Relaxed structures: V3Zn2N

One point defect at a time was put into V3Zn2N: Zn-on-V antisite; Zn vacancy; O interstitial. The perfect cell has 24 atoms. Its lattice was held, and the atoms relaxed.

V3Zn2N (P4132), relaxed in BEEF-vdW (VASP):
{"group": "P4_132", "cell": {"a": 6.589}, "sites": [["N", "4a", 0.125, 0.625, 0.875], ["V", "12d", 0.0374, 0.875, 0.7126], ["Zn", "8c", 0.0724, 0.0724, 0.0724]]}

A neutral Zn-on-V antisite in V3Zn2N (P4132), 24-atom cell, relaxed in r2SCAN (our DFT code):
24
Lattice="6.5207 0 0 0 6.5207 0 0 0 6.5207" pbc="T T T"
V 5.733 4.638 0.246
Zn 0.485 0.477 0.459
V 1.422 3.022 0.802
N 4.075 5.683 0.793
Zn 5.362 2.114 1.14
V 3.062 0.83 1.381
V 3.549 4.144 1.895
Zn 1.145 5.349 2.107
N 2.561 2.485 2.408
V 5.089 6.272 2.46
Zn 6.05 3.724 2.794
Zn 0.815 1.326 2.957
V 4.075 1.906 3.537
Zn 2.789 6.031 3.744
N 5.59 0.778 4.115
V 1.899 3.52 4.051
Zn 4.422 4.413 4.429
V 0.208 5.693 4.653
V 6.252 2.42 5.15
Zn 2.1 1.164 5.354
N 0.815 4.058 5.688
V 4.602 0.265 5.774
Zn 3.729 2.799 6.043
V 2.418 5.137 6.269

A neutral Zn-on-V antisite in V3Zn2N (P4132), 24-atom cell, relaxed in PBEsol (our DFT code):
24
Lattice="6.4842 0 0 0 6.4842 0 0 0 6.4842" pbc="T T T"
V 5.701 4.613 0.246
Zn 0.478 0.469 0.449
V 1.412 3.004 0.803
N 4.053 5.652 0.789
Zn 5.326 2.099 1.138
V 3.04 0.821 1.375
V 3.528 4.119 1.885
Zn 1.143 5.312 2.09
N 2.546 2.468 2.397
V 5.065 6.239 2.442
Zn 6.019 3.698 2.784
Zn 0.811 1.315 2.937
V 4.053 1.897 3.518
Zn 2.779 6.001 3.72
V 1.888 3.503 4.027
N 5.559 0.776 4.089
Zn 4.401 4.394 4.409
V 0.209 5.666 4.625
V 6.217 2.406 5.124
Zn 2.086 1.163 5.319
V 4.577 0.264 5.74
N 0.811 4.034 5.655
Zn 3.705 2.788 6.015
V 2.404 5.109 6.234

A neutral Zn-on-V antisite in V3Zn2N (P4132), 24-atom cell, relaxed in BEEF-vdW (VASP):
24
Lattice="6.5889 0 0 0 6.5889 0 0 0 6.5889" pbc="T T T"
V 5.797 4.689 0.246
Zn 0.486 0.475 0.454
V 1.442 3.056 0.815
N 4.118 5.74 0.799
Zn 5.412 2.132 1.156
V 3.094 0.833 1.399
V 3.586 4.194 1.913
Zn 1.162 5.396 2.122
N 2.603 2.516 2.427
V 5.142 6.34 2.48
Zn 6.117 3.757 2.83
Zn 0.824 1.342 2.989
V 4.118 1.925 3.572
Zn 2.824 6.098 3.78
V 1.918 3.559 4.093
N 5.633 0.78 4.163
Zn 4.472 4.464 4.481
V 0.205 5.756 4.703
V 6.318 2.446 5.206
Zn 2.119 1.183 5.404
N 0.824 4.098 5.745
V 4.65 0.266 5.841
Zn 3.764 2.834 6.111
V 2.439 5.188 6.336

A neutral Zn vacancy in V3Zn2N (P4132), 24-atom cell, relaxed in r2SCAN (our DFT code):
{"group": "R3", "cell": {"a": 9.222, "c": 11.294}, "sites": [["N", "3a", 0, 0, 0.3741], ["N", "9b", 0.0865, 0.4183, 0.5447], ["V", "9b", 0.0068, 0.415, 0.376], ["V", "9b", 0.0522, 0.1958, 0.4835], ["V", "9b", 0.1629, 0.1629, 0.8725], ["V", "9b", 0.1885, 0.4676, 0.9358], ["Zn", "3a", 0, 0, 0.6751], ["Zn", "9b", 0.062, 0.8047, 0.1056], ["Zn", "9b", 0.1118, 0.7336, 0.3079]]}

A neutral Zn vacancy in V3Zn2N (P4132), 24-atom cell, relaxed in PBEsol (our DFT code):
{"group": "R3", "cell": {"a": 9.17, "c": 11.231}, "sites": [["N", "3a", 0, 0, 0.3748], ["N", "9b", 0.0856, 0.4179, 0.5441], ["V", "9b", 0.0064, 0.4147, 0.3756], ["V", "9b", 0.0521, 0.1958, 0.4837], ["V", "9b", 0.1625, 0.1625, 0.8729], ["V", "9b", 0.1889, 0.4681, 0.9361], ["Zn", "3a", 0, 0, 0.6756], ["Zn", "9b", 0.0623, 0.8056, 0.1052], ["Zn", "9b", 0.1118, 0.7341, 0.3081]]}

A neutral Zn vacancy in V3Zn2N (P4132), 24-atom cell, relaxed in BEEF-vdW (VASP):
{"group": "R3", "cell": {"a": 9.318, "c": 11.412}, "sites": [["N", "3a", 0, 0, 0.3751], ["N", "9b", 0.086, 0.4179, 0.5443], ["V", "9b", 0.0002, 0.8382, 0.8723], ["V", "9b", 0.0079, 0.415, 0.3756], ["V", "9b", 0.0517, 0.1961, 0.4836], ["V", "9b", 0.1881, 0.4672, 0.9374], ["Zn", "3a", 0, 0, 0.6751], ["Zn", "9b", 0.0609, 0.8108, 0.1047], ["Zn", "9b", 0.1104, 0.7337, 0.3079]]}

A neutral O interstitial in V3Zn2N (P4132), 24-atom cell, relaxed in r2SCAN (our DFT code):
{"group": "R3", "cell": {"a": 9.222, "c": 11.294}, "sites": [["N", "3a", 0, 0, 0.1272], ["N", "9b", 0.0807, 0.411, 0.2984], ["O", "3a", 0, 0, 0.6965], ["V", "9b", 0.0121, 0.4194, 0.1313], ["V", "9b", 0.0565, 0.1957, 0.235], ["V", "9b", 0.1599, 0.6686, 0.2845], ["V", "9b", 0.1899, 0.4666, 0.6891], ["Zn", "3a", 0, 0, 0.4254], ["Zn", "3a", 0, 0, 0.8586], ["Zn", "9b", 0.047, 0.5921, 0.5274], ["Zn", "9b", 0.1155, 0.7351, 0.061]]}

A neutral O interstitial in V3Zn2N (P4132), 24-atom cell, relaxed in PBEsol (our DFT code):
{"group": "R3", "cell": {"a": 9.17, "c": 11.231}, "sites": [["N", "3a", 0, 0, 0.1274], ["N", "9b", 0.0809, 0.4111, 0.2979], ["O", "3a", 0, 0, 0.6961], ["V", "9b", 0.011, 0.4185, 0.1308], ["V", "9b", 0.0562, 0.1953, 0.2353], ["V", "9b", 0.1603, 0.6692, 0.2847], ["V", "9b", 0.1899, 0.4666, 0.6895], ["Zn", "3a", 0, 0, 0.4261], ["Zn", "3a", 0, 0, 0.8592], ["Zn", "9b", 0.0468, 0.5917, 0.5269], ["Zn", "9b", 0.1161, 0.736, 0.0611]]}

A neutral O interstitial in V3Zn2N (P4132), 24-atom cell, relaxed in BEEF-vdW (VASP):
{"group": "R3", "cell": {"a": 9.318, "c": 11.412}, "sites": [["N", "3a", 0, 0, 0.1273], ["N", "9b", 0.0807, 0.4109, 0.2981], ["O", "3a", 0, 0, 0.6963], ["V", "9b", 0.012, 0.4187, 0.1311], ["V", "9b", 0.0563, 0.1955, 0.2349], ["V", "9b", 0.16, 0.669, 0.2844], ["V", "9b", 0.1894, 0.466, 0.6897], ["Zn", "3a", 0, 0, 0.426], ["Zn", "3a", 0, 0, 0.8602], ["Zn", "9b", 0.0466, 0.5915, 0.5267], ["Zn", "9b", 0.1161, 0.736, 0.061]]}
